CoNi3Cu2 (Pmn21)

The starting structure is that of Ni (P6_3/mmc), with 1/3 of the Ni replaced by Cu and 1/6 of the Ni replaced by Co in one ordered arrangement.

How was it computed?
Structure relaxed by PBEsol in our DFT code. Also run on that structure: the hybrid HSE06 (our DFT code). Relaxed separately: the machine-learned potential PET-OMat-S.

Computing times, on virtual CPUs of a shared AMD EPYC server
Method | k-points | One run
PBEsol (our DFT code) | 13×8×3 | 79 s on 4 CPUs
r2SCAN (our DFT code) | 13×8×3 | 2 min on 8 CPUs
HSE06 (our DFT code) | 12×8×3 | 4.4 min on 16 CPUs
HSE03 (our DFT code) | 12×8×3 | 4.7 min on 16 CPUs
PET-OMat-S | n/a | under 1 s on 1 CPU
PBEsol+DMFT (w2dynamics) | 14×8×4 | not given
One run is the wall time to compute the 12-atom cell from scratch, at fixed geometry with those k-points, plus any analysis of its bands, orbitals and charges, which differs between methods. DMFT's k-points and times are for primitive cells, which can have fewer atoms, and one run covers its bands and all the iterations of its loop.

HSE06 tends to make a metal's bands too wide and its moments too large, so a GGA is often nearer to measurement. The density of states is a broadened average over interpolated bands, and can be 20% or more from the value at the Fermi level itself. Bulk CoNi3Cu2 was computed with parallel spins. At its relaxed geometry under PBEsol, the lower of two antiparallel starts ends within 15 meV per magnetic atom, so the true order is left open.

Where are the atoms?
data_CoNi3Cu2
_symmetry_space_group_name_H-M 'Pmn21'
_symmetry_Int_Tables_number 31
_cell_length_a 2.46
_cell_length_b 4.29
_cell_length_c 12.16
_cell_angle_alpha 90
_cell_angle_beta 90
_cell_angle_gamma 90
loop_
_atom_site_label
_atom_site_fract_x
_atom_site_fract_y
_atom_site_fract_z
Co1 0 0.4185 0.2479
Ni1 0 0.0818 0.7517
Ni2 0 0.1001 0.4138
Ni3 0 0.4212 0.5867
Cu1 0 0.0753 0.0827
Cu2 0 0.4046 0.9173

What does the calculation predict?
Property | PBEsol | HSE06 | PET-OMat-S
Formation energy (eV/atom) | 0.067 | n/a | 0.065
Spin moment per atom (μB) | 0.51 | 0.72 | n/a
Volume per atom (Å³) | 10.70 | n/a | 11.11
Bulk modulus (GPa) | 207 | n/a | 182
Density of states within 0.4 eV of E_F (states/eV per atom) | 1.18 | 0.30 | n/a

It has no band gap in PBEsol, and the states at the Fermi level are mainly Ni d and Co d. It has none in HSE06 or HSE03 either. Local-orbital LDA in the program CP2K has no result, as it didn't converge within the allowed steps. Dynamical mean-field theory (PBEsol+DMFT in w2dynamics; U = 7.3 eV and J = 0.88 eV on Co d; U = 8.5 eV and J = 0.93 eV on Ni d) describes the paramagnet at 600 K. Such results depend on U and J. The paramagnet is a metal whose quasiparticles are damped, so its mass enhancement is rough. It has a mass enhancement of 2.6 and unscreened d moments of up to 1.2 μB.

What is known of its stability?
At 0 K, PBEsol finds no imaginary vibration at the zone centre. In PBEsol it is unstable against its elements.